Computed properties of Ti2CrIr2CuGa2 (P-4m2)

The starting structure is a calculated one from the Open Quantum Materials Database.

Method
PBEsol: plane-wave DFT (VASP), gave the structure
SevenNet-l3i5: machine-learned potential, relaxed for itself
r2SCAN: meta-GGA DFT (GPAW), at the PBEsol geometry
MS-PBEl: meta-GGA DFT (VASP), at the PBEsol geometry

Computing times, on virtual CPUs of a shared Intel Xeon server
Method | k-points | One run
PBEsol (VASP) | 9×9×6 | not given
r2SCAN (GPAW) | 9×9×6 | 4.1 min on 8 CPUs
MS-PBEl (VASP) | 9×9×6 | not given
SevenNet-l3i5 | n/a | under 1 s on 1 CPU
PBEsol+DMFT (w2dynamics) | 8×8×6 | not given
One run is the wall time to compute the 8-atom cell from scratch, at fixed geometry with those k-points, plus any analysis of its bands, orbitals and charges, which differs between methods. DMFT's k-points and times are for primitive cells, which can have fewer atoms, and one run covers its bands and all the iterations of its loop.

MS-PBEl is a meta-GGA “made simple”, meant for molecules on metals. The density of states is a broadened average over interpolated bands, and can be 20% or more from the value at the Fermi level itself. Bulk Ti2CrIr2CuGa2 was computed with parallel spins. At its relaxed geometry under PBEsol, one antiparallel start ends within 15 meV per magnetic atom, so the true order is left open. The k-mesh alone can make changes of about 3% in the density of states, so its trend here is hardly resolved.

Properties
Property | Method and value
Formation energy (eV/atom) | PBEsol gives −0.550, SevenNet-l3i5 gives −0.581
Spin moment per atom (μB) | PBEsol gives 0.14, r2SCAN gives 0.22, MS-PBEl gives 0.19
Volume per atom (Å³) | PBEsol gives 13.63, SevenNet-l3i5 gives 14.04
Bulk modulus (GPa) | SevenNet-l3i5 gives 189
Density of states at E_F (states/eV per atom) | PBEsol gives 0.54, r2SCAN gives 0.42, MS-PBEl gives 0.44

It has no band gap in PBEsol. Dynamical mean-field theory (PBEsol+DMFT in w2dynamics; U = 4.5 eV and J = 0.7 eV on Cr d; U = 3.7 eV and J = 0.57 eV on Ti d) describes the paramagnet at 600 K. Such results depend on U and J. The paramagnet is a metal whose quasiparticles are damped, so its mass enhancement is rough. It has a mass enhancement of 2.1 and unscreened d moments of up to 1.4 μB.

Stability
At 0 K, SevenNet-l3i5 finds it unstable, with imaginary vibration in a supercell of 64 atoms (down to 44i cm⁻¹).

Structure
The crystal is tetragonal (P-4m2). Its primitive cell in POSCAR format:
Ti2CrIr2CuGa2
1.0
4.2502 0 0
0 0 -4.2502
0 6.0345 0
Ti Cr Cu Ga Ir
2 1 1 2 2
Direct
0.5 0 0.2448
0 0.5 0.7552
0 0 0
0.5 0.5 0.5
0.5 0 0.749
0 0.5 0.251
0.5 0.5 0
0 0 0.5